Crystal record: La2Cu4AsP3 (Amm2)

La2Cu4AsP3 was built from LaCu2P2 (I4/mmm) by replacing 25% of the P by As in an ordered pattern.

Structure relaxed by r2SCAN in the program VASP. Relaxed separately: PBEsol (GPAW) and the machine-learned potential MACE-MPA-0.

Computing times, on virtual CPUs of a shared AMD EPYC server
Method | k-points | One run
r2SCAN (VASP) | 6×6×6 | not given
r2SCAN (GPAW) | 6×6×6 | 6.9 min on 8 CPUs
PBEsol (GPAW) | 6×6×6 | 11 min on 4 CPUs
MACE-MPA-0 | n/a | under 1 s on 1 CPU
One run is the wall time to compute the 10-atom cell from scratch, at fixed geometry with those k-points, plus any analysis of its bands, orbitals and charges, which differs between methods.

The formation energy's elemental references include orthorhombic P. The density of states is a broadened average over interpolated bands, and can be 20% or more from the value at the Fermi level itself.

data_La2Cu4AsP3
_symmetry_space_group_name_H-M 'Amm2'
_symmetry_Int_Tables_number 38
_cell_length_a 5.566
_cell_length_b 5.563
_cell_length_c 11.276
_cell_angle_alpha 90
_cell_angle_beta 90
_cell_angle_gamma 90
loop_
_atom_site_label
_atom_site_fract_x
_atom_site_fract_y
_atom_site_fract_z
As1 0 0 0.629
P1 0.5 0 0.1298
P2 0.5 0 0.8663
P3 0 0 0.3658
Cu1 0.2583 0.2415 0.2532
La1 0 0 0.9961
La2 0.5 0 0.5003

At 0 K, MACE-MPA-0 finds no imaginary vibration in a supercell of 80 atoms.

Method | Formation energy (eV/atom) | Volume per atom (Å³) | Bulk modulus (GPa) | Density of states within 0.4 eV of E_F (states/eV per atom)
r2SCAN | −0.818 | 17.46 | n/a | 0.36
PBEsol | −0.769 | 16.87 | n/a | 0.36
MACE-MPA-0 | −0.741 | 17.47 | 90 | n/a

It has no band gap in r2SCAN.